Relaxed structures: Mg2Si

In Mg2Si, a fraction x of the Si atoms was replaced by Ge. Every composition used one cell of 12 atoms with 4 of these sites, and the atoms and the lattice relaxed.

Mg2Si (Fm-3m), relaxed in PBE (VASP):
{"group": "Fm-3m", "cell": {"a": 6.359}, "sites": [["Mg", "8c", 0.25, 0.25, 0.25], ["Si", "4a", 0, 0, 0]]}

Mg8Si3Ge (Pm-3m), relaxed in LDA (SIESTA):
{"group": "Pm-3m", "cell": {"a": 6.307}, "sites": [["Ge", "1a", 0, 0, 0], ["Mg", "8g", 0.2504, 0.2504, 0.2504], ["Si", "3c", 0, 0.5, 0.5]]}

Mg4SiGe (P4/mmm), relaxed in PBE (VASP):
{"group": "P4/mmm", "cell": {"a": 4.515, "c": 6.386}, "sites": [["Ge", "1a", 0, 0, 0], ["Mg", "4i", 0, 0.5, 0.2513], ["Si", "1d", 0.5, 0.5, 0.5]]}

Mg4SiGe (P4/mmm), relaxed in LDA (SIESTA):
{"group": "P4/mmm", "cell": {"a": 4.464, "c": 6.313}, "sites": [["Ge", "1a", 0, 0, 0], ["Mg", "4i", 0, 0.5, 0.2508], ["Si", "1d", 0.5, 0.5, 0.5]]}

Mg8SiGe3 (Pm-3m), relaxed in LDA (SIESTA):
{"group": "Pm-3m", "cell": {"a": 6.32}, "sites": [["Ge", "3d", 0, 0, 0.5], ["Mg", "8g", 0.2504, 0.2504, 0.2504], ["Si", "1b", 0.5, 0.5, 0.5]]}

Mg2Ge (Fm-3m), relaxed in PBE (VASP):
{"group": "Fm-3m", "cell": {"a": 6.413}, "sites": [["Ge", "4a", 0, 0, 0], ["Mg", "8c", 0.25, 0.25, 0.25]]}
